Crystal record: Mo6B3C (Amm2)

This crystal was built from Mo3B2 (P4/mbm) by replacing 25% of the B by C in an ordered pattern.

Method
r2SCAN: meta-GGA DFT, gave the structure
PBEsol: plane-wave DFT, relaxed for itself
PET-OMAD-S: machine-learned potential, relaxed for itself

Computing times, on virtual CPUs of a shared AMD EPYC server
Method | k-points | One run
r2SCAN | 6×6×11 | 68 s on 1 CPU
PBEsol | 6×6×11 | 45 s on 1 CPU
r2SCAN+SOC | 6×6×11 | 79 s on 2 CPUs
PET-OMAD-S | n/a | under 1 s on 1 CPU
One run is the wall time to compute the 10-atom cell from scratch, at fixed geometry with those k-points, plus any analysis of its bands, orbitals and charges, which differs between methods.

The formation energy's elemental references include diamond-cubic C. The density of states is a broadened average over interpolated bands, and can be 20% or more from the value at the Fermi level itself.

Structure
The crystal is orthorhombic (Amm2). Its primitive cell in extended XYZ format, in Å:
10
Lattice="5.9872 0.0275 0 0.0275 5.9872 0 0 0 3.1317" pbc="T T T"
C 2.339 5.319 0
B 3.706 0.726 0
B 0.694 2.318 0
B 5.325 3.701 0
Mo 0.041 5.979 0
Mo 2.999 3.021 0
Mo 1.032 4.012 1.566
Mo 4.968 1.988 1.566
Mo 1.981 1.001 1.566
Mo 4.009 4.988 1.566

Properties
Formation energy (eV/atom): r2SCAN gives −0.204, PBEsol gives −0.246, PET-OMAD-S gives −0.256
Volume per atom (Å³): r2SCAN gives 11.23, PBEsol gives 11.06, PET-OMAD-S gives 11.05
Bulk modulus (GPa): PBEsol gives 316, PET-OMAD-S gives 295
Density of states within 0.4 eV of E_F (states/eV per atom): r2SCAN gives 0.50, PBEsol gives 0.53
Shear modulus (GPa): PBEsol gives 138, PET-OMAD-S gives 129
Debye temperature from elasticity (K): PBEsol gives 576, PET-OMAD-S gives 556

It has no band gap in r2SCAN, and the states at the Fermi level are mainly Mo d.

Stability
At 0 K, r2SCAN finds no imaginary vibration at the zone centre.